Relaxed structures: MgZnO2

Biaxial strain was applied to MgZnO2 in the (0001) plane. Positive strain is tensile. Indices refer to the conventional cell of the ordered crystal (R-3m). On the cubic axes of the simpler crystal in which Mg and Zn aren't told apart, (0001) is of the type {111}. The atoms and the rest of the lattice relaxed, so that the only stress is the imposed one.

MgZnO2 (R-3m), +0.8% biaxial strain in the (0001) plane, relaxed in PBEsol (VASP):
{"group": "R-3m", "cell": {"a": 3.031, "c": 14.547}, "sites": [["Mg", "3a", 0, 0, 0], ["O", "6c", 0, 0, 0.2523], ["Zn", "3b", 0, 0, 0.5]]}

MgZnO2 (R-3m), +1.6% biaxial strain in the (0001) plane, relaxed in PBEsol (VASP):
{"group": "R-3m", "cell": {"a": 3.055, "c": 14.475}, "sites": [["Mg", "3a", 0, 0, 0], ["O", "6c", 0, 0, 0.2521], ["Zn", "3b", 0, 0, 0.5]]}

MgZnO2 (R-3m), +2.4% biaxial strain in the (0001) plane, relaxed in PBEsol (VASP):
{"group": "R-3m", "cell": {"a": 3.079, "c": 14.402}, "sites": [["Mg", "3a", 0, 0, 0], ["O", "6c", 0, 0, 0.252], ["Zn", "3b", 0, 0, 0.5]]}

MgZnO2 (R-3m), +2.4% biaxial strain in the (0001) plane, other dimensions held, relaxed in PBEsol (VASP):
{"group": "R-3m", "cell": {"a": 3.079, "c": 14.62}, "sites": [["Mg", "3a", 0, 0, 0], ["O", "6c", 0, 0, 0.252], ["Zn", "3b", 0, 0, 0.5]]}
